TiTaNbMo6 (Fmm2)

The starting structure is that of TiMo2 (Fmmm), with 1/3 of the Ti replaced by Ta and 1/3 of the Ti replaced by Nb in one ordered arrangement.

We optimised the atoms and lattice with plane-wave r2SCAN in our DFT code, keeping the symmetry. We then ran the hybrid HSE06 (our DFT code) on the result. For comparison we relaxed it with PBEsol (our DFT code) and the machine-learned potential SevenNet-0.

Computing times, on virtual CPUs of a shared AMD EPYC server
Method | k-points | One run
r2SCAN (our DFT code) | 8×8×8 | 2.2 min on 1 CPU
r2SCAN (VASP) | 8×8×8 | not given
PBEsol (our DFT code) | 8×8×8 | 76 s on 1 CPU
r2SCAN+SOC (our DFT code) | 8×8×8 | 3 min on 2 CPUs
HSE06 (our DFT code) | 8×8×8 | 87 s on 12 CPUs
HSE12s (our DFT code) | 8×8×8 | 98 s on 12 CPUs
SevenNet-0 | n/a | under 1 s on 1 CPU
One run is the wall time to compute the 9-atom cell from scratch, at fixed geometry with those k-points, plus any analysis of its bands, orbitals and charges, which differs between methods.

HSE06 tends to make a metal's bands too wide and its moments too large, so a GGA is often nearer to measurement. The density of states is a broadened average over interpolated bands, and can be 20% or more from the value at the Fermi level itself.

The crystal is orthorhombic (Fmm2). Its primitive cell in fractional coordinates:
a, b, c = 4.577, 5.279, 7.045 Å; α, β, γ = 98.09°, 71.05°, 115.69°
Ti 0.002 0.0041 0
Nb 0.6671 0.3342 0
Mo 0.9963 0.3335 0.3408
Mo 0.3372 0.3335 0.6592
Mo 0.6646 0.6672 0.338
Mo 0.0026 0.6672 0.662
Mo 0.3311 0.9993 0.3372
Mo 0.6683 0.9993 0.6628
Ta 0.3308 0.6617 0

At 0 K, PBEsol finds no imaginary vibration at the zone centre.

Property | r2SCAN | HSE06 | PBEsol | SevenNet-0
Formation energy (eV/atom) | −0.078 | n/a | −0.085 | −0.188
Volume per atom (Å³) | 16.12 | n/a | 15.76 | 16.49
Bulk modulus (GPa) | n/a | n/a | 239 | 207
Density of states at E_F (states/eV per atom) | 0.65 | 0.56 | 0.66 | n/a
Shear modulus (GPa) | n/a | n/a | 92 | 29
Debye temperature from elasticity (K) | n/a | n/a | 394 | 227
Highest phonon at Γ (cm⁻¹) | n/a | n/a | 283 | 193

It has no band gap in r2SCAN. It has none in HSE06 or HSE12s either.